Tetragonal La4AlInO from first principles

This crystal was built from La4Ga2O (I4/mmm) by replacing Ga by Al, then replacing 50% of the Al by In in an ordered pattern.

How was it computed?
The geometry is from r2SCAN (500 eV cutoff) under symmetry constraints. Values from the hybrid HSE06 and PBEsol follow a separate relaxation.

Computing times, on virtual CPUs of a shared Intel Xeon server
Method | k-points | One run
r2SCAN | 8×8×8 | 2.6 min on 2 CPUs
PBEsol | 8×8×8 | 2.7 min on 1 CPU
r2SCAN+D3(BJ) | 8×8×8 | 3.5 min on 2 CPUs
HISS | 7×7×7 | 2.9 min on 8 CPUs
HSE06 | 7×7×7 | 2.9 min on 8 CPUs
One run is the wall time to compute the 7-atom cell from scratch, at fixed geometry with those k-points, plus any analysis of its bands, orbitals and charges, which differs between methods.

HSE06 tends to make a metal's bands too wide and its moments too large, so a GGA is often nearer to measurement. The density of states is a broadened average over interpolated bands, and can be 20% or more from the value at the Fermi level itself.

Where are the atoms?
The crystal is tetragonal (I4mm). Its primitive cell in JSON:
{"lattice_angstrom": [[0.0, -4.8859, 0.0], [-4.8859, 0.0, 0.0], [2.443, -2.443, -8.7427]], "species": ["O", "In", "Al", "La", "La", "La", "La"], "fractional": [[0.0207, 0.9793, 0.9586], [0.361, 0.639, 0.2781], [0.6313, 0.3687, 0.7375], [0.5029, 0.9971, 0.9941], [0.0029, 0.4971, 0.9941], [0.1705, 0.8295, 0.6591], [0.8108, 0.1892, 0.3785]]}

What does the calculation predict?
Method | Formation energy (eV/atom) | Volume per atom (Å³) | Bulk modulus (GPa) | Density of states within 0.4 eV of E_F (states/eV per atom)
r2SCAN | −1.157 | 29.82 | 54 | 0.75
HSE06 | −1.117 | 29.77 | 54 | 0.51
PBEsol | −1.007 | 28.07 | 56 | 0.97

It has no band gap in r2SCAN, and the states at the Fermi level are mainly La d. It has none in HISS or HSE06 either.

What is known of its stability?
At 0 K, PBEsol finds no imaginary vibration at the zone centre. Its r2SCAN energy of mixing from La4Al2O and La4In2O in the I4/mmm structure is −5 meV/atom.